Relaxed structures: Cd2LaTaN4

Hydrostatic pressure was applied to Cd2LaTaN4. The atoms and the lattice relaxed at each pressure.

Cd2LaTaN4 (I-4m2), unstable to distortion according to a learned potential, relaxed in TPSS (VASP):
{"group": "I-4m2", "cell": {"a": 4.585, "c": 10.926}, "sites": [["Cd", "2b", 0, 0, 0.5], ["Cd", "2d", 0, 0.5, 0.75], ["La", "2c", 0, 0.5, 0.25], ["N", "4e", 0, 0, 0.1875], ["N", "4f", 0, 0.5, 0.0056], ["Ta", "2a", 0, 0, 0]]}

Cd2LaTaN4 (I-4m2), unstable to distortion according to a learned potential, relaxed in PBE (SIESTA):
{"group": "I-4m2", "cell": {"a": 4.599, "c": 10.97}, "sites": [["Cd", "2b", 0, 0, 0.5], ["Cd", "2d", 0, 0.5, 0.75], ["La", "2c", 0, 0.5, 0.25], ["N", "4e", 0, 0, 0.1868], ["N", "4f", 0, 0.5, 0.0056], ["Ta", "2a", 0, 0, 0]]}

Cd2LaTaN4 (I-4m2), at 3 GPa, relaxed in PBEsol (VASP):
{"group": "I-4m2", "cell": {"a": 4.516, "c": 10.757}, "sites": [["Cd", "2b", 0, 0, 0.5], ["Cd", "2d", 0, 0.5, 0.75], ["La", "2c", 0, 0.5, 0.25], ["N", "4e", 0, 0, 0.189], ["N", "4f", 0, 0.5, 0.0054], ["Ta", "2a", 0, 0, 0]]}

Cd2LaTaN4 (I-4m2), at 3 GPa, relaxed in PBE (SIESTA):
{"group": "I-4m2", "cell": {"a": 4.583, "c": 10.818}, "sites": [["Cd", "2b", 0, 0, 0.5], ["Cd", "2d", 0, 0.5, 0.75], ["La", "2c", 0, 0.5, 0.25], ["N", "4e", 0, 0, 0.1887], ["N", "4f", 0, 0.5, 0.0046], ["Ta", "2a", 0, 0, 0]]}

Cd2LaTaN4 (I-4m2), at 6 GPa, relaxed in PBEsol (VASP):
{"group": "I-4m2", "cell": {"a": 4.502, "c": 10.626}, "sites": [["Cd", "2b", 0, 0, 0.5], ["Cd", "2d", 0, 0.5, 0.75], ["La", "2c", 0, 0.5, 0.25], ["N", "4e", 0, 0, 0.1906], ["N", "4f", 0, 0.5, 0.0045], ["Ta", "2a", 0, 0, 0]]}

Cd2LaTaN4 (I-4m2), at 6 GPa, relaxed in PBE (SIESTA):
{"group": "I-4m2", "cell": {"a": 4.57, "c": 10.673}, "sites": [["Cd", "2b", 0, 0, 0.5], ["Cd", "2d", 0, 0.5, 0.75], ["La", "2c", 0, 0.5, 0.25], ["N", "4e", 0, 0, 0.1905], ["N", "4f", 0, 0.5, 0.0034], ["Ta", "2a", 0, 0, 0]]}

Cd2LaTaN4 (I-4m2), at 12 GPa, relaxed in PBEsol (VASP):
{"group": "I-4m2", "cell": {"a": 4.477, "c": 10.398}, "sites": [["Cd", "2b", 0, 0, 0.5], ["Cd", "2d", 0, 0.5, 0.75], ["La", "2c", 0, 0.5, 0.25], ["N", "4e", 0, 0, 0.1936], ["N", "4f", 0, 0.5, 0.0029], ["Ta", "2a", 0, 0, 0]]}

Cd2LaTaN4 (I-4m2), at 12 GPa, relaxed in TPSS (VASP):
{"group": "I-4m2", "cell": {"a": 4.527, "c": 10.418}, "sites": [["Cd", "2b", 0, 0, 0.5], ["Cd", "2d", 0, 0.5, 0.75], ["La", "2c", 0, 0.5, 0.25], ["N", "4e", 0, 0, 0.1939], ["N", "4f", 0, 0.5, 0.0019], ["Ta", "2a", 0, 0, 0]]}

Cd2LaTaN4 (I-4m2), at 12 GPa, relaxed in PBE (SIESTA):
{"group": "I-4m2", "cell": {"a": 4.54, "c": 10.441}, "sites": [["Cd", "2b", 0, 0, 0.5], ["Cd", "2d", 0, 0.5, 0.75], ["La", "2c", 0, 0.5, 0.25], ["N", "4e", 0, 0, 0.1935], ["N", "4f", 0, 0.5, 0.0018], ["Ta", "2a", 0, 0, 0]]}
